Relaxed structures: CaTl2I4

A uniaxial stress strained CaTl2I4 along [010]. Positive strain is tensile. Indices refer to the conventional cell of the ordered crystal (C2/m). The atoms and the rest of the lattice relaxed, so that the only stress is the imposed one.

CaTl2I4 (C2/m), relaxed in optB88-vdW (SIESTA) (doubtful: it relaxed to a cell whose proportions differ from the given one's by over 8%):
{"group": "C2/m", "cell": {"a": 14.052, "b": 4.622, "c": 9.643, "beta": 118.43}, "sites": [["Ca", "2a", 0, 0, 0], ["I", "4i", 0.0731, 0, 0.3587], ["I", "4i", 0.1647, 0.5, 0.0647], ["Tl", "4i", 0.139, 0.5, 0.6734]]}

CaTl2I4 (C2/m), -1.2% uniaxial strain along [010], relaxed in PBEsol (our DFT code) (doubtful):
{"group": "C2/m", "cell": {"a": 15.017, "b": 4.532, "c": 9.399, "beta": 118.21}, "sites": [["Ca", "2a", 0, 0, 0], ["I", "4i", 0.0969, 0, 0.3718], ["I", "4i", 0.1482, 0.5, 0.0265], ["Tl", "4i", 0.1888, 0.5, 0.6703]]}

CaTl2I4 (C2/m), -2.4% uniaxial strain along [010], relaxed in PBEsol (our DFT code) (doubtful):
{"group": "C2/m", "cell": {"a": 15.182, "b": 4.477, "c": 9.424, "beta": 118.16}, "sites": [["Ca", "2a", 0, 0, 0], ["I", "4i", 0.098, 0, 0.3713], ["I", "4i", 0.1472, 0.5, 0.0231], ["Tl", "4i", 0.191, 0.5, 0.6711]]}

CaTl2I4 (C2/m), -3.6% uniaxial strain along [010], relaxed in PBEsol (our DFT code) (doubtful):
{"group": "C2/m", "cell": {"a": 15.675, "b": 4.422, "c": 9.37, "beta": 118.17}, "sites": [["Ca", "2a", 0, 0, 0], ["I", "4i", 0.1016, 0, 0.3738], ["I", "4i", 0.1421, 0.5, 0.0131], ["Tl", "4i", 0.1991, 0.5, 0.6765]]}

CaTl2I4 (C2/m), -3.6% uniaxial strain along [010], other dimensions held, relaxed in PBEsol (our DFT code) (doubtful):
{"group": "C2/m", "cell": {"a": 14.926, "b": 4.422, "c": 9.364, "beta": 118.25}, "sites": [["Ca", "2a", 0, 0, 0], ["I", "4i", 0.0954, 0, 0.3704], ["I", "4i", 0.1498, 0.5, 0.0261], ["Tl", "4i", 0.1861, 0.5, 0.6706]]}

CaTl2I4 (C2/m), -3.6% uniaxial strain along [010], other dimensions held, relaxed in optB88-vdW (SIESTA) (doubtful: it relaxed to a cell whose proportions differ from the given one's by over 8%):
{"group": "C2/m", "cell": {"a": 14.054, "b": 4.455, "c": 9.643, "beta": 118.46}, "sites": [["Ca", "2a", 0, 0, 0], ["I", "4i", 0.0765, 0, 0.3594], ["I", "4i", 0.1659, 0.5, 0.0642], ["Tl", "4i", 0.137, 0.5, 0.6724]]}
